Relaxed structures: AgAu5Sn4Sb4

Hydrostatic pressure was applied to AgAu5Sn4Sb4. The atoms and the lattice relaxed at each pressure.

AgAu5Sn4Sb4 (P-1), relaxed in r2SCAN (VASP):
{"group": "P-1", "cell": {"a": 6.829, "b": 6.838, "c": 8.512, "alpha": 106.75, "beta": 106.79, "gamma": 102.98}, "sites": [["Ag", "1a", 0, 0, 0], ["Au", "1h", 0.5, 0.5, 0.5], ["Au", "2i", 0.2265, 0.7817, 0.4961], ["Au", "2i", 0.2647, 0.7251, 0.0081], ["Sb", "2i", 0.0776, 0.2897, 0.8209], ["Sb", "2i", 0.4237, 0.215, 0.6807], ["Sn", "2i", 0.0382, 0.3229, 0.3252], ["Sn", "2i", 0.4708, 0.1849, 0.1781]]}

AgAu5Sn4Sb4 (P-1), relaxed in PBEsol (VASP):
{"group": "P-1", "cell": {"a": 6.72, "b": 6.795, "c": 8.474, "alpha": 107.3, "beta": 106.3, "gamma": 103.18}, "sites": [["Ag", "1a", 0, 0, 0], ["Au", "1h", 0.5, 0.5, 0.5], ["Au", "2i", 0.2376, 0.7783, 0.494], ["Au", "2i", 0.2552, 0.7241, 0.0063], ["Sb", "2i", 0.0691, 0.2851, 0.819], ["Sb", "2i", 0.4349, 0.2167, 0.6817], ["Sn", "2i", 0.0358, 0.3094, 0.3288], ["Sn", "2i", 0.4689, 0.1934, 0.1729]]}

AgAu5Sn4Sb4 (P-1), relaxed in SOGGA (VASP):
{"group": "P-1", "cell": {"a": 6.678, "b": 6.732, "c": 8.445, "alpha": 107.23, "beta": 106.36, "gamma": 103.04}, "sites": [["Ag", "1a", 0, 0, 0], ["Au", "1h", 0.5, 0.5, 0.5], ["Au", "2i", 0.2394, 0.7797, 0.4948], ["Au", "2i", 0.2539, 0.7224, 0.0056], ["Sb", "2i", 0.0674, 0.2824, 0.8174], ["Sb", "2i", 0.4365, 0.219, 0.6831], ["Sn", "2i", 0.0353, 0.3082, 0.3291], ["Sn", "2i", 0.4686, 0.1944, 0.1722]]}

AgAu5Sn4Sb4 (P-1), at 1 GPa, relaxed in r2SCAN (VASP):
{"group": "P-1", "cell": {"a": 6.792, "b": 6.802, "c": 8.471, "alpha": 106.73, "beta": 106.75, "gamma": 102.88}, "sites": [["Ag", "1a", 0, 0, 0], ["Au", "1h", 0.5, 0.5, 0.5], ["Au", "2i", 0.2278, 0.781, 0.4949], ["Au", "2i", 0.2642, 0.7248, 0.0084], ["Sb", "2i", 0.0778, 0.2891, 0.8214], ["Sb", "2i", 0.4243, 0.2149, 0.6798], ["Sn", "2i", 0.0376, 0.3203, 0.3258], ["Sn", "2i", 0.4697, 0.1865, 0.1769]]}

AgAu5Sn4Sb4 (P-1), at 1 GPa, relaxed in PBEsol (VASP):
{"group": "P-1", "cell": {"a": 6.701, "b": 6.75, "c": 8.437, "alpha": 107.19, "beta": 106.48, "gamma": 103.03}, "sites": [["Ag", "1a", 0, 0, 0], ["Au", "1h", 0.5, 0.5, 0.5], ["Au", "2i", 0.2371, 0.7786, 0.4937], ["Au", "2i", 0.2556, 0.7236, 0.0067], ["Sb", "2i", 0.0705, 0.2841, 0.8194], ["Sb", "2i", 0.4336, 0.2173, 0.6813], ["Sn", "2i", 0.0358, 0.3085, 0.3291], ["Sn", "2i", 0.4681, 0.1942, 0.1721]]}

AgAu5Sn4Sb4 (P-1), at 1 GPa, relaxed in SOGGA (VASP):
{"group": "P-1", "cell": {"a": 6.657, "b": 6.691, "c": 8.416, "alpha": 107.16, "beta": 106.5, "gamma": 102.93}, "sites": [["Ag", "1a", 0, 0, 0], ["Au", "1h", 0.5, 0.5, 0.5], ["Au", "2i", 0.2389, 0.7802, 0.4945], ["Au", "2i", 0.2542, 0.7218, 0.0059], ["Sb", "2i", 0.0686, 0.2811, 0.8176], ["Sb", "2i", 0.4355, 0.2198, 0.6829], ["Sn", "2i", 0.0353, 0.3074, 0.3292], ["Sn", "2i", 0.4682, 0.1952, 0.1716]]}

AgAu5Sn4Sb4 (P-1), at 2 GPa, relaxed in r2SCAN (VASP):
{"group": "P-1", "cell": {"a": 6.762, "b": 6.766, "c": 8.436, "alpha": 106.69, "beta": 106.75, "gamma": 102.8}, "sites": [["Ag", "1a", 0, 0, 0], ["Au", "1h", 0.5, 0.5, 0.5], ["Au", "2i", 0.2285, 0.7808, 0.4942], ["Au", "2i", 0.2638, 0.7243, 0.0085], ["Sb", "2i", 0.078, 0.2883, 0.8217], ["Sb", "2i", 0.4247, 0.2152, 0.6794], ["Sn", "2i", 0.0374, 0.3183, 0.3262], ["Sn", "2i", 0.4689, 0.1877, 0.176]]}

AgAu5Sn4Sb4 (P-1), at 2 GPa, relaxed in PBEsol (VASP):
{"group": "P-1", "cell": {"a": 6.683, "b": 6.709, "c": 8.407, "alpha": 107.1, "beta": 106.62, "gamma": 102.9}, "sites": [["Ag", "1a", 0, 0, 0], ["Au", "1h", 0.5, 0.5, 0.5], ["Au", "2i", 0.2368, 0.779, 0.4934], ["Au", "2i", 0.256, 0.7231, 0.0068], ["Sb", "2i", 0.0716, 0.2831, 0.8197], ["Sb", "2i", 0.4327, 0.218, 0.6812], ["Sn", "2i", 0.0358, 0.3076, 0.3293], ["Sn", "2i", 0.4677, 0.1949, 0.1716]]}

AgAu5Sn4Sb4 (P-1), at 2 GPa, relaxed in SOGGA (VASP):
{"group": "P-1", "cell": {"a": 6.635, "b": 6.65, "c": 8.4, "alpha": 107.09, "beta": 106.58, "gamma": 102.89}, "sites": [["Ag", "1a", 0, 0, 0], ["Au", "1h", 0.5, 0.5, 0.5], ["Au", "2i", 0.2393, 0.7812, 0.4948], ["Au", "2i", 0.2536, 0.7206, 0.0053], ["Sb", "2i", 0.0682, 0.2789, 0.8167], ["Sb", "2i", 0.4361, 0.2217, 0.6839], ["Sn", "2i", 0.0352, 0.3064, 0.3293], ["Sn", "2i", 0.468, 0.1958, 0.1713]]}

AgAu5Sn4Sb4 (P-1), at 4 GPa, relaxed in r2SCAN (VASP):
{"group": "P-1", "cell": {"a": 6.703, "b": 6.709, "c": 8.375, "alpha": 106.8, "beta": 106.66, "gamma": 102.64}, "sites": [["Ag", "1a", 0, 0, 0], ["Au", "1h", 0.5, 0.5, 0.5], ["Au", "2i", 0.2192, 0.771, 0.507], ["Au", "2i", 0.2764, 0.7366, 0.9912], ["Sb", "2i", 0.2158, 0.425, 0.6786], ["Sb", "2i", 0.2868, 0.0789, 0.8225], ["Sn", "2i", 0.1895, 0.4679, 0.1748], ["Sn", "2i", 0.3156, 0.037, 0.3267]]}

AgAu5Sn4Sb4 (P-1), at 4 GPa, relaxed in PBEsol (VASP):
{"group": "P-1", "cell": {"a": 6.638, "b": 6.64, "c": 8.367, "alpha": 106.77, "beta": 107.02, "gamma": 102.81}, "sites": [["Ag", "1a", 0, 0, 0], ["Au", "1h", 0.5, 0.5, 0.5], ["Au", "2i", 0.2198, 0.7629, 0.5066], ["Au", "2i", 0.2783, 0.7445, 0.9936], ["Sb", "2i", 0.2203, 0.433, 0.6821], ["Sb", "2i", 0.2802, 0.0719, 0.8189], ["Sn", "2i", 0.1964, 0.4672, 0.1709], ["Sn", "2i", 0.3056, 0.0356, 0.3296]]}

AgAu5Sn4Sb4 (P-1), at 4 GPa, relaxed in SOGGA (VASP):
{"group": "P-1", "cell": {"a": 6.575, "b": 6.581, "c": 8.388, "alpha": 106.53, "beta": 107.04, "gamma": 103.01}, "sites": [["Ag", "1a", 0, 0, 0], ["Au", "1h", 0.5, 0.5, 0.5], ["Au", "2i", 0.2142, 0.7568, 0.5019], ["Au", "2i", 0.2843, 0.7502, 0.9979], ["Sb", "2i", 0.2286, 0.4406, 0.6893], ["Sb", "2i", 0.2714, 0.0635, 0.8113], ["Sn", "2i", 0.1968, 0.4675, 0.1705], ["Sn", "2i", 0.3049, 0.0354, 0.3296]]}
